Relaxed structures: Pt2NiCuAl6

In Pt2NiCuAl6, one Pt atom in 6 (next to 8 Al, 2 Cu and 1 Pt) was replaced by Mn, Zn or Au. All runs used one cell of 30 atoms, in which the atoms and the lattice relaxed.

Pt2NiCuAl6 (Cm), relaxed in PBEsol:
{"group": "Cm", "cell": {"a": 12.328, "b": 4.148, "c": 7.221, "beta": 125.45}, "sites": [["Al", "2a", 0.1751, 0, 0.5095], ["Al", "2a", 0.1851, 0.5, 0.0205], ["Al", "2a", 0.3228, 0, 0.9935], ["Al", "2a", 0.3274, 0.5, 0.4876], ["Al", "2a", 0.4876, 0, 0.4811], ["Al", "2a", 0.4933, 0.5, 0.9997], ["Cu", "2a", 0.0774, 0, 0.7409], ["Ni", "2a", 0.4249, 0.5, 0.2614], ["Pt", "2a", 0.0802, 0.5, 0.251], ["Pt", "2a", 0.4262, 0, 0.7545]]}

Pt2NiCuAl6 (Cm), relaxed in HSE06:
{"group": "Cm", "cell": {"a": 12.339, "b": 4.162, "c": 7.24, "beta": 125.46}, "sites": [["Al", "2a", 0.1754, 0, 0.5069], ["Al", "2a", 0.1862, 0.5, 0.0242], ["Al", "2a", 0.3233, 0, 0.9921], ["Al", "2a", 0.3274, 0.5, 0.4901], ["Al", "2a", 0.4851, 0, 0.4774], ["Al", "2a", 0.4923, 0.5, 0.9998], ["Cu", "2a", 0.0773, 0, 0.7407], ["Ni", "2a", 0.4255, 0.5, 0.2625], ["Pt", "2a", 0.0798, 0.5, 0.2507], ["Pt", "2a", 0.4275, 0, 0.7555]]}

Pt2NiCuAl6 (Cm), relaxed in HISS:
{"group": "Cm", "cell": {"a": 12.297, "b": 4.152, "c": 7.218, "beta": 125.47}, "sites": [["Al", "2a", 0.1753, 0, 0.506], ["Al", "2a", 0.1865, 0.5, 0.0249], ["Al", "2a", 0.3234, 0, 0.9918], ["Al", "2a", 0.3275, 0.5, 0.4908], ["Al", "2a", 0.4849, 0, 0.4771], ["Al", "2a", 0.4922, 0.5, 0], ["Cu", "2a", 0.0767, 0, 0.7403], ["Ni", "2a", 0.4261, 0.5, 0.2631], ["Pt", "2a", 0.0795, 0.5, 0.2501], ["Pt", "2a", 0.4278, 0, 0.756]]}

Mn substituting for Pt (next to 8 Al, 2 Cu and 1 Pt) in Pt2NiCuAl6 (Cm), 1 in 6, relaxed in r2SCAN:
30
Lattice="4.1422 0 -5.8706 2.0505 6.2044 5.8151 2.0505 -6.2044 5.8151" pbc="T T T"
Al 4.154 0 -5.794
Ni 3.358 0 -3.464
Al 5.415 0 -2.05
Al 2.847 0 -0.999
Pt 4.836 -4.109 0.468
Pt 4.813 0 0.516
Pt 4.836 4.109 0.468
Al 3.367 -2.066 0.891
Al 3.367 2.066 0.891
Al 0.746 -2.076 2.022
Al 0.746 2.076 2.022
Ni 5.42 -2.077 2.348
Ni 5.42 2.077 2.348
Al 4.247 -4.12 2.908
Al 4.247 4.12 2.908
Al 4.264 0 2.993
Cu 2.793 -2.049 3.401
Cu 2.793 2.049 3.401
Al 7.382 -2.058 3.731
Al 7.382 2.058 3.731
Al 4.82 -1.961 4.864
Al 4.82 1.961 4.864
Pt 3.38 -4.152 5.233
Mn 3.311 0 5.213
Pt 3.38 4.152 5.233
Al 2.157 -2.016 5.899
Al 2.157 2.016 5.899
Al 5.35 0 6.628
Al 2.858 0 7.734
Cu 4.861 0 9.207

Mn substituting for Pt (next to 8 Al, 2 Cu and 1 Pt) in Pt2NiCuAl6 (Cm), 1 in 6, relaxed in PBEsol:
30
Lattice="4.1363 0 -5.8634 2.0478 6.1972 5.8081 2.0478 -6.1972 5.8081" pbc="T T T"
Al 4.145 0 -5.79
Ni 3.349 0 -3.464
Al 5.405 0 -2.052
Al 2.846 0 -0.997
Pt 4.835 -4.103 0.471
Pt 4.814 0 0.519
Pt 4.835 4.103 0.471
Al 3.359 -2.062 0.89
Al 3.359 2.062 0.89
Al 0.749 -2.072 2.023
Al 0.749 2.072 2.023
Ni 5.408 -2.073 2.34
Ni 5.408 2.073 2.34
Al 4.235 -4.117 2.902
Al 4.235 4.117 2.902
Al 4.259 0 2.992
Cu 2.794 -2.046 3.402
Cu 2.794 2.046 3.402
Al 7.371 -2.055 3.724
Al 7.371 2.055 3.724
Al 4.816 -1.961 4.861
Al 4.816 1.961 4.861
Pt 3.37 -4.147 5.224
Mn 3.303 0 5.206
Pt 3.37 4.147 5.224
Al 2.154 -2.014 5.889
Al 2.154 2.014 5.889
Al 5.342 0 6.622
Al 2.858 0 7.73
Cu 4.858 0 9.2

Mn substituting for Pt (next to 8 Al, 2 Cu and 1 Pt) in Pt2NiCuAl6 (Cm), 1 in 6, relaxed in HSE06:
30
Lattice="4.143 0 -5.8739 2.052 6.2122 5.8191 2.052 -6.2122 5.8191" pbc="T T T"
Al 4.16 0 -5.785
Ni 3.355 0 -3.469
Al 5.422 0 -2.034
Al 2.848 0 -0.988
Pt 4.85 -4.115 0.47
Pt 4.818 0 0.534
Pt 4.85 4.115 0.47
Al 3.372 -2.071 0.87
Al 3.372 2.071 0.87
Al 0.753 -2.082 2.013
Al 0.753 2.082 2.013
Ni 5.409 -2.081 2.343
Ni 5.409 2.081 2.343
Al 4.268 -4.125 2.913
Al 4.268 4.125 2.913
Al 4.271 0 3.006
Cu 2.796 -2.058 3.403
Cu 2.796 2.058 3.403
Al 7.361 -2.059 3.739
Al 7.361 2.059 3.739
Al 4.81 -1.963 4.888
Al 4.81 1.963 4.888
Pt 3.367 -4.157 5.223
Mn 3.318 0 5.226
Pt 3.367 4.157 5.223
Al 2.158 -2.007 5.903
Al 2.158 2.007 5.903
Al 5.364 0 6.62
Al 2.868 0 7.72
Cu 4.867 0 9.22

Mn substituting for Pt (next to 8 Al, 2 Cu and 1 Pt) in Pt2NiCuAl6 (Cm), 1 in 6, relaxed in HISS:
30
Lattice="4.1318 0 -5.8603 2.0435 6.194 5.8035 2.0435 -6.194 5.8035" pbc="T T T"
Al 4.16 0 -5.767
Ni 3.345 0 -3.464
Al 5.404 0 -2.026
Al 2.838 0 -0.984
Pt 4.839 -4.106 0.468
Pt 4.802 0 0.535
Pt 4.839 4.106 0.468
Al 3.36 -2.068 0.871
Al 3.36 2.068 0.871
Al 0.75 -2.08 2.007
Al 0.75 2.08 2.007
Ni 5.389 -2.075 2.334
Ni 5.389 2.075 2.334
Al 4.253 -4.112 2.902
Al 4.253 4.112 2.902
Al 4.244 0 2.989
Cu 2.788 -2.055 3.397
Cu 2.788 2.055 3.397
Al 7.339 -2.053 3.726
Al 7.339 2.053 3.726
Al 4.799 -1.969 4.868
Al 4.799 1.969 4.868
Pt 3.352 -4.14 5.206
Mn 3.313 0 5.22
Pt 3.352 4.14 5.206
Al 2.13 -2.004 5.877
Al 2.13 2.004 5.877
Al 5.36 0 6.614
Al 2.855 0 7.7
Cu 4.851 0 9.199

Zn substituting for Pt (next to 8 Al, 2 Cu and 1 Pt) in Pt2NiCuAl6 (Cm), 1 in 6, relaxed in r2SCAN:
30
Lattice="4.1602 0 -5.9069 2.0324 6.2468 5.832 2.0324 -6.2468 5.832" pbc="T T T"
Ni 3.376 0 -3.485
Al 5.362 0 -2.157
Al 2.853 0 -1.012
Al 6.155 -2.128 -0.03
Al 6.155 2.128 -0.03
Al 0.048 0 0.092
Pt 4.912 0 0.422
Pt 4.795 -4.187 0.475
Pt 4.795 4.187 0.475
Al 3.374 -2.078 0.9
Al 3.374 2.078 0.9
Al 0.739 -2.093 2.031
Al 6.903 0 2.039
Al 0.739 2.093 2.031
Ni 5.419 -2.073 2.356
Ni 5.419 2.073 2.356
Al 4.168 0 2.842
Al 4.244 -4.165 2.918
Al 4.244 4.165 2.918
Cu 2.802 -2.044 3.416
Cu 2.802 2.044 3.416
Al 7.413 -2.094 3.721
Al 7.413 2.094 3.721
Al 4.89 -2.113 4.787
Al 4.89 2.113 4.787
Pt 3.375 -4.163 5.258
Zn 3.339 0 5.266
Pt 3.375 4.163 5.258
Al 5.385 0 6.76
Cu 4.823 0 9.234

Zn substituting for Pt (next to 8 Al, 2 Cu and 1 Pt) in Pt2NiCuAl6 (Cm), 1 in 6, relaxed in PBEsol:
30
Lattice="4.1536 0 -5.8999 2.0302 6.238 5.8258 2.0302 -6.238 5.8258" pbc="T T T"
Ni 3.366 0 -3.485
Al 5.353 0 -2.156
Al 2.852 0 -1.008
Al 6.147 -2.122 -0.033
Al 6.147 2.122 -0.033
Al 0.047 0 0.088
Pt 4.911 0 0.427
Pt 4.796 -4.183 0.479
Pt 4.796 4.183 0.479
Al 3.366 -2.076 0.899
Al 3.366 2.076 0.899
Al 0.744 -2.091 2.031
Al 6.898 0 2.041
Al 0.744 2.091 2.031
Ni 5.406 -2.069 2.349
Ni 5.406 2.069 2.349
Al 4.157 0 2.841
Al 4.235 -4.158 2.914
Al 4.235 4.158 2.914
Cu 2.803 -2.043 3.415
Cu 2.803 2.043 3.415
Al 7.403 -2.092 3.714
Al 7.403 2.092 3.714
Al 4.886 -2.108 4.784
Al 4.886 2.108 4.784
Pt 3.365 -4.156 5.25
Pt 3.365 4.156 5.25
Zn 3.332 0 5.261
Al 5.37 0 6.754
Cu 4.822 0 9.231

Zn substituting for Pt (next to 8 Al, 2 Cu and 1 Pt) in Pt2NiCuAl6 (Cm), 1 in 6, relaxed in HSE06:
30
Lattice="4.1733 0 -5.9175 2.028 6.2635 5.8348 2.028 -6.2635 5.8348" pbc="T T T"
Ni 3.37 0 -3.499
Al 5.341 0 -2.171
Al 2.849 0 -0.997
Al 6.155 -2.141 -0.028
Al 6.155 2.141 -0.028
Al 0.052 0 0.101
Pt 4.936 0 0.413
Pt 4.812 -4.2 0.478
Pt 4.812 4.2 0.478
Al 3.384 -2.084 0.88
Al 3.384 2.084 0.88
Al 0.749 -2.1 2.023
Al 6.913 0 2.033
Al 0.749 2.1 2.023
Ni 5.412 -2.076 2.351
Ni 5.412 2.076 2.351
Al 4.178 0 2.823
Al 4.268 -4.178 2.921
Al 4.268 4.178 2.921
Cu 2.811 -2.047 3.423
Cu 2.811 2.047 3.423
Al 7.404 -2.101 3.719
Al 7.404 2.101 3.719
Al 4.893 -2.125 4.796
Al 4.893 2.125 4.796
Pt 3.36 -4.172 5.248
Pt 3.36 4.172 5.248
Zn 3.319 0 5.254
Al 5.391 0 6.749
Cu 4.824 0 9.243

Zn substituting for Pt (next to 8 Al, 2 Cu and 1 Pt) in Pt2NiCuAl6 (Cm), 1 in 6, relaxed in HISS:
30
Lattice="4.162 0 -5.8992 2.0184 6.2478 5.8138 2.0184 -6.2478 5.8138" pbc="T T T"
Ni 3.356 0 -3.492
Al 5.319 0 -2.165
Al 2.836 0 -0.993
Al 6.135 -2.135 -0.026
Al 6.135 2.135 -0.026
Al 0.051 0 0.101
Pt 4.922 0 0.411
Pt 4.801 -4.188 0.475
Pt 4.801 4.188 0.475
Al 3.376 -2.079 0.872
Al 3.376 2.079 0.872
Al 0.747 -2.092 2.014
Al 6.891 0 2.019
Al 0.747 2.092 2.014
Ni 5.387 -2.069 2.337
Ni 5.387 2.069 2.337
Al 4.166 0 2.812
Al 4.254 -4.169 2.909
Al 4.254 4.169 2.909
Cu 2.806 -2.042 3.415
Cu 2.806 2.042 3.415
Al 7.374 -2.097 3.703
Al 7.374 2.097 3.703
Al 4.872 -2.119 4.781
Al 4.872 2.119 4.781
Pt 3.342 -4.159 5.227
Zn 3.298 0 5.228
Pt 3.342 4.159 5.227
Al 5.374 0 6.72
Cu 4.807 0 9.212

Au substituting for Pt (next to 8 Al, 2 Cu and 1 Pt) in Pt2NiCuAl6 (Cm), 1 in 6, relaxed in r2SCAN:
30
Lattice="4.1833 0 -5.9235 2.0375 6.2441 5.844 2.0375 -6.2441 5.844" pbc="T T T"
Ni 3.405 0 -3.492
Al 5.369 0 -2.138
Al 2.846 0 -1.02
Al 6.197 -2.109 -0.018
Al 6.197 2.109 -0.018
Al 0.04 0 0.085
Pt 4.859 0 0.444
Pt 4.831 -4.173 0.472
Pt 4.831 4.173 0.472
Al 3.378 -2.084 0.897
Al 3.378 2.084 0.897
Al 0.744 -2.085 2.029
Al 6.926 0 2.019
Al 0.744 2.085 2.029
Ni 5.438 -2.077 2.356
Ni 5.438 2.077 2.356
Al 4.259 -4.17 2.915
Al 4.211 0 2.858
Al 4.259 4.17 2.915
Cu 2.804 -2.081 3.4
Cu 2.804 2.081 3.4
Al 7.436 -2.086 3.725
Al 7.436 2.086 3.725
Al 4.917 -2.132 4.795
Al 4.917 2.132 4.795
Pt 3.377 -4.159 5.258
Au 3.415 0 5.284
Pt 3.377 4.159 5.258
Al 5.446 0 6.784
Cu 4.831 0 9.251

Au substituting for Pt (next to 8 Al, 2 Cu and 1 Pt) in Pt2NiCuAl6 (Cm), 1 in 6, relaxed in PBEsol:
30
Lattice="4.1797 0 -5.9167 2.0343 6.234 5.8363 2.0343 -6.234 5.8363" pbc="T T T"
Ni 3.398 0 -3.492
Al 5.363 0 -2.138
Al 2.846 0 -1.017
Al 6.19 -2.104 -0.022
Al 6.19 2.104 -0.022
Al 0.039 0 0.081
Pt 4.86 0 0.447
Pt 4.833 -4.167 0.475
Pt 4.833 4.167 0.475
Al 3.371 -2.081 0.896
Al 3.371 2.081 0.896
Al 0.747 -2.082 2.029
Al 6.922 0 2.018
Al 0.747 2.082 2.029
Ni 5.427 -2.073 2.347
Ni 5.427 2.073 2.347
Al 4.252 -4.163 2.911
Al 4.201 0 2.854
Al 4.252 4.163 2.911
Cu 2.805 -2.079 3.399
Cu 2.805 2.079 3.399
Al 7.427 -2.083 3.716
Al 7.427 2.083 3.716
Al 4.914 -2.127 4.79
Al 4.914 2.127 4.79
Pt 3.367 -4.152 5.249
Pt 3.367 4.152 5.249
Au 3.403 0 5.273
Al 5.434 0 6.775
Cu 4.829 0 9.244

Au substituting for Pt (next to 8 Al, 2 Cu and 1 Pt) in Pt2NiCuAl6 (Cm), 1 in 6, relaxed in HSE06:
30
Lattice="4.1958 0 -5.9344 2.0292 6.2579 5.8445 2.0292 -6.2579 5.8445" pbc="T T T"
Ni 3.398 0 -3.507
Al 5.346 0 -2.145
Al 2.839 0 -1.007
Al 6.203 -2.117 -0.015
Al 6.203 2.117 -0.015
Al 0.04 0 0.09
Pt 4.874 0 0.44
Pt 4.844 -4.183 0.473
Pt 4.844 4.183 0.473
Al 3.385 -2.087 0.876
Al 3.385 2.087 0.876
Al 0.752 -2.087 2.018
Al 6.938 0 1.999
Al 0.752 2.087 2.018
Ni 5.426 -2.08 2.346
Ni 5.426 2.08 2.346
Al 4.28 -4.18 2.917
Al 4.231 0 2.853
Al 4.28 4.18 2.917
Cu 2.809 -2.085 3.403
Cu 2.809 2.085 3.403
Al 7.415 -2.091 3.721
Al 7.415 2.091 3.721
Al 4.908 -2.136 4.806
Al 4.908 2.136 4.806
Pt 3.356 -4.166 5.244
Pt 3.356 4.166 5.244
Au 3.387 0 5.261
Al 5.441 0 6.761
Cu 4.826 0 9.253

Au substituting for Pt (next to 8 Al, 2 Cu and 1 Pt) in Pt2NiCuAl6 (Cm), 1 in 6, relaxed in HISS:
30
Lattice="4.1832 0 -5.9168 2.0192 6.2452 5.8246 2.0192 -6.2452 5.8246" pbc="T T T"
Ni 3.382 0 -3.501
Al 5.32 0 -2.139
Al 2.825 0 -1
Al 6.18 -2.113 -0.016
Al 6.18 2.113 -0.016
Al 0.039 0 0.09
Pt 4.861 0 0.438
Pt 4.831 -4.174 0.471
Pt 4.831 4.174 0.471
Al 3.376 -2.083 0.869
Al 3.376 2.083 0.869
Al 0.751 -2.082 2.008
Al 6.915 0 1.985
Al 0.751 2.082 2.008
Ni 5.4 -2.076 2.332
Ni 5.4 2.076 2.332
Al 4.219 0 2.841
Al 4.266 -4.172 2.906
Al 4.266 4.172 2.906
Cu 2.802 -2.082 3.396
Cu 2.802 2.082 3.396
Al 7.382 -2.087 3.706
Al 7.382 2.087 3.706
Al 4.885 -2.132 4.791
Al 4.885 2.132 4.791
Pt 3.338 -4.157 5.224
Au 3.365 0 5.238
Pt 3.338 4.157 5.224
Al 5.422 0 6.733
Cu 4.809 0 9.225
